Orthorhombic PdCrO4 from first principles

The starting structure is a calculated one, made by putting other elements into a structure from the Materials Project or the Crystallography Open Database and relaxing it with the learned potential PET-OMat.

Method
r2SCAN: meta-GGA DFT (VASP), gave the structure
PBEsol: plane-wave DFT (VASP), relaxed for itself
PET-OMat-S: machine-learned potential, relaxed for itself

Computing times, on virtual CPUs of a shared Intel Xeon server
Method | k-points | One run
r2SCAN (VASP) | 9×9×13 | not given
r2SCAN (GPAW) | 9×9×13 | 11 min on 8 CPUs
PBEsol (VASP) | 9×9×13 | not given
TM (VASP) | 9×9×13 | not given
r2SCAN+rVV10 (VASP) | 9×9×13 | not given
HSE06 (VASP) | 5×5×7 | not given
PET-OMat-S | n/a | under 1 s on 1 CPU
PBEsol+DMFT (w2dynamics) | 12×8×8 | not given
One run is the wall time to compute the 6-atom cell from scratch, at fixed geometry with those k-points, plus any analysis of its bands, orbitals and charges, which differs between methods. DMFT's k-points and times are for primitive cells, which can have fewer atoms, and one run covers its bands and all the iterations of its loop.

r2SCAN tends to overstate a metal's moments. r2SCAN often misses the gap of magnetic compounds like this one. The density of states is a broadened average over interpolated bands, and can be 20% or more from the value at the Fermi level itself. Bulk PdCrO4 was computed with parallel spins. At its relaxed geometry under PBEsol, one antiparallel start ends about 30 meV per magnetic atom higher, and no other order was tried. That test may not hold for r2SCAN, which finds much larger moments.

Structure
The crystal is orthorhombic (Cmmm). Its primitive cell in extended XYZ format, in Å:
6
Lattice="3.1637 -3.1636 0 3.1637 3.1636 0 0 0 3.0146" pbc="T T T"
O 1.978 0 0
O 4.349 0 0
O 3.164 -1.888 1.507
O 3.164 1.888 1.507
Cr 3.164 0 1.507
Pd 0 0 0

Properties
Property | r2SCAN | PBEsol | PET-OMat-S
Formation energy (eV/atom) | −1.297 | −1.229 | n/a
Spin moment per atom (μB) | 0.33 | 0.24 | n/a
Volume per atom (Å³) | 10.06 | 9.89 | 10.42
Density of states at E_F (states/eV per atom) | 0.39 | 0.38 | n/a
Highest phonon at Γ (cm⁻¹) | n/a | 671 | 669

It has no band gap in r2SCAN, and the states at the Fermi level are mainly Cr d and O p. Dynamical mean-field theory (PBEsol+DMFT in w2dynamics; U = 5.7 eV and J = 0.7 eV on Cr d; U = 5.2 eV and J = 0.7 eV on Pd d; a static U of 8 eV on O p) describes the paramagnet at 600 K. Such results depend on U and J, and some true Mott insulators stay metals. The paramagnet is a metal whose quasiparticles are damped, so its mass enhancement is rough. It has a mass enhancement of 2.5 and unscreened d moments of up to 2.0 μB.

Stability
At 0 K, PBEsol finds no imaginary vibration at the zone centre, though PET-OMat-S finds it unstable against strain.